Relaxed structures: W3MoO12

Hydrostatic pressure was applied to W3MoO12. The atoms and the lattice relaxed at each pressure.

W3MoO12 (I4mm), at 3 GPa, relaxed in PBEsol (VASP):
{"group": "I4mm", "cell": {"a": 7.496, "c": 7.801}, "sites": [["Mo", "2a", 0, 0, 0.7163], ["O", "2a", 0, 0, 0.4939], ["O", "2a", 0, 0, 0.9922], ["O", "4b", 0, 0.5, 0.0082], ["O", "8d", 0, 0.2491, 0.7494], ["O", "8d", 0, 0.2498, 0.251], ["W", "2a", 0, 0, 0.217], ["W", "4b", 0, 0.5, 0.2812]]}

W3MoO12 (I4mm), at 6 GPa, relaxed in PBEsol (VASP):
{"group": "I4mm", "cell": {"a": 7.467, "c": 7.744}, "sites": [["Mo", "2a", 0, 0, 0.7161], ["O", "2a", 0, 0, 0.4922], ["O", "2a", 0, 0, 0.9904], ["O", "4b", 0, 0.5, 0.0099], ["O", "8d", 0, 0.2491, 0.7495], ["O", "8d", 0, 0.2498, 0.2511], ["W", "2a", 0, 0, 0.2168], ["W", "4b", 0, 0.5, 0.2812]]}

W3MoO12 (I4mm), at 12 GPa, relaxed in PBEsol (VASP):
{"group": "I4mm", "cell": {"a": 7.409, "c": 7.66}, "sites": [["Mo", "2a", 0, 0, 0.7148], ["O", "2a", 0, 0, 0.4889], ["O", "2a", 0, 0, 0.9871], ["O", "4b", 0, 0.5, 0.0129], ["O", "8d", 0, 0.2489, 0.7495], ["O", "8d", 0, 0.2498, 0.2512], ["W", "2a", 0, 0, 0.2154], ["W", "4b", 0, 0.5, 0.2824]]}
